Relaxed structures: MnFeAl

In MnFeAl, a fraction x of the Fe atoms was replaced by Co. Every composition used one cell of 12 atoms with 4 of these sites, and the atoms and the lattice relaxed.

MnFeAl (P4/nmm), spin-polarized, relaxed in N12 (VASP):
{"group": "P4/nmm", "origin": 2, "cell": {"a": 2.802, "c": 8.656}, "sites": [["Al", "2c", 0.25, 0.25, 0.2532], ["Fe", "2c", 0.25, 0.25, 0.5746], ["Mn", "2c", 0.25, 0.25, 0.9292]]}

MnFeAl (P4/nmm), spin-polarized, relaxed in r2SCAN (our DFT code) (doubtful):
{"group": "P4/nmm", "origin": 2, "cell": {"a": 3.003, "c": 8.268}, "sites": [["Al", "2c", 0.25, 0.25, 0.2517], ["Fe", "2c", 0.25, 0.25, 0.5735], ["Mn", "2c", 0.25, 0.25, 0.9287]]}

MnFeAl (P4/nmm), spin-polarized, relaxed in HSE06 (our DFT code) (doubtful):
{"group": "P4/nmm", "origin": 2, "cell": {"a": 3.036, "c": 9.232}, "sites": [["Al", "2c", 0.25, 0.25, 0.272], ["Fe", "2c", 0.25, 0.25, 0.5653], ["Mn", "2c", 0.25, 0.25, 0.91]]}

Mn4Fe3CoAl4 (I4mm), spin-polarized, relaxed in N12 (VASP):
{"group": "I4mm", "cell": {"a": 3.949, "c": 17.382}, "sites": [["Al", "2a", 0, 0, 0.1239], ["Al", "2a", 0, 0, 0.6239], ["Al", "4b", 0, 0.5, 0.3767], ["Co", "2a", 0, 0, 0.9605], ["Fe", "2a", 0, 0, 0.4622], ["Fe", "4b", 0, 0.5, 0.0376], ["Mn", "2a", 0, 0, 0.2858], ["Mn", "2a", 0, 0, 0.7858], ["Mn", "4b", 0, 0.5, 0.2147]]}

Mn2FeCoAl2 (P4mm), spin-polarized, relaxed in PBEsol (our DFT code):
{"group": "P4mm", "cell": {"a": 2.775, "c": 8.843}, "sites": [["Al", "1a", 0, 0, 0.2529], ["Al", "1b", 0.5, 0.5, 0.7498], ["Co", "1b", 0.5, 0.5, 0.419], ["Fe", "1a", 0, 0, 0.5751], ["Mn", "1a", 0, 0, 0.931], ["Mn", "1b", 0.5, 0.5, 0.0722]]}

Mn2FeCoAl2 (P4mm), spin-polarized, relaxed in N12 (VASP):
{"group": "P4mm", "cell": {"a": 2.783, "c": 8.739}, "sites": [["Al", "1a", 0, 0, 0.2532], ["Al", "1b", 0.5, 0.5, 0.7491], ["Co", "1b", 0.5, 0.5, 0.4198], ["Fe", "1a", 0, 0, 0.5755], ["Mn", "1a", 0, 0, 0.93], ["Mn", "1b", 0.5, 0.5, 0.0725]]}

Mn4FeCo3Al4 (I4mm), spin-polarized, relaxed in N12 (VASP):
{"group": "I4mm", "cell": {"a": 3.928, "c": 17.461}, "sites": [["Al", "2a", 0, 0, 0.377], ["Al", "2a", 0, 0, 0.8764], ["Al", "4b", 0, 0.5, 0.1239], ["Co", "2a", 0, 0, 0.5408], ["Co", "4b", 0, 0.5, 0.4598], ["Fe", "2a", 0, 0, 0.0368], ["Mn", "2a", 0, 0, 0.2147], ["Mn", "2a", 0, 0, 0.7145], ["Mn", "4b", 0, 0.5, 0.2862]]}

Mn4FeCo3Al4 (I4mm), spin-polarized, relaxed in r2SCAN (our DFT code) (doubtful):
{"group": "I4mm", "cell": {"a": 3.903, "c": 19.738}, "sites": [["Al", "2a", 0, 0, 0.385], ["Al", "2a", 0, 0, 0.8851], ["Al", "4b", 0, 0.5, 0.1172], ["Co", "2a", 0, 0, 0.5361], ["Co", "4b", 0, 0.5, 0.4645], ["Fe", "2a", 0, 0, 0.032], ["Mn", "2a", 0, 0, 0.2052], ["Mn", "2a", 0, 0, 0.7049], ["Mn", "4b", 0, 0.5, 0.2942]]}

MnCoAl (P4/nmm), spin-polarized, relaxed in N12 (VASP):
{"group": "P4/nmm", "origin": 2, "cell": {"a": 2.778, "c": 8.698}, "sites": [["Al", "2c", 0.25, 0.25, 0.2533], ["Co", "2c", 0.25, 0.25, 0.579], ["Mn", "2c", 0.25, 0.25, 0.9276]]}

MnCoAl (P4/nmm), spin-polarized, relaxed in r2SCAN (our DFT code):
{"group": "P4/nmm", "origin": 2, "cell": {"a": 2.784, "c": 8.854}, "sites": [["Al", "2c", 0.25, 0.25, 0.2513], ["Co", "2c", 0.25, 0.25, 0.5768], ["Mn", "2c", 0.25, 0.25, 0.9291]]}
